Crystal record: CdZnTiSe4 (I-4)

The starting structure is that of ZnIn2Se4 (I-4), with In replaced by equal parts of Cd and Ti in one ordered arrangement.

How was it computed?
The geometry is from PBEsol (VASP, 450 eV cutoff) under symmetry constraints. Single-point runs followed with GLLB-SC (GPAW). Values from the machine-learned potential PET-OMAD-S follow a separate relaxation.

Computing times, on virtual CPUs of a shared server
Method | k-points | One run
PBEsol (VASP) | 6×6×6 | not given
GLLB-SC (GPAW) | 6×6×6 | 2.3 min on 2 CPUs
PET-OMAD-S | n/a | under 1 s on 1 CPU
One run is the wall time to compute the 7-atom cell from scratch, at fixed geometry with those k-points, plus any analysis of its bands, orbitals and charges, which differs between methods.

In PBEsol, the valence edge lies off the points of symmetry and was only roughly located, which at times puts the hole mass 10% or more off.

Where are the atoms?
{"space_group": "I-4 (No. 82)", "abc_angstrom": [5.568, 5.568, 11.359], "angles": [90, 90, 90], "sites": [["Ti", "2b", 0, 0, 0.5], ["Zn", "2a", 0, 0, 0], ["Se", "8g", 0.2248, 0.2852, 0.1237], ["Cd", "2d", 0.5, 0, 0.25]]}

Ti has 4 Se at 2.40 Å; Zn has 4 Se at 2.46 Å; Cd has 4 Se at 2.63 Å.

What is known of its stability?
At 0 K, PET-OMAD-S finds no imaginary vibration in a supercell of 56 atoms.

What does the calculation predict?
Property | Method and value
Band gap (eV) | PBEsol gives 0.76, GLLB-SC gives 1.55
Formation energy (eV/atom) | PBEsol gives −0.668, PET-OMAD-S gives −0.679
Volume per atom (Å³) | PBEsol gives 25.15, PET-OMAD-S gives 25.29
Bulk modulus (GPa) | PET-OMAD-S gives 30
Harmonic-mean hole mass (m_e) | PBEsol gives 0.76, GLLB-SC gives 0.82

In PBEsol the gap is indirect; the valence edge is mainly Se p; the conduction edge is mainly Ti d.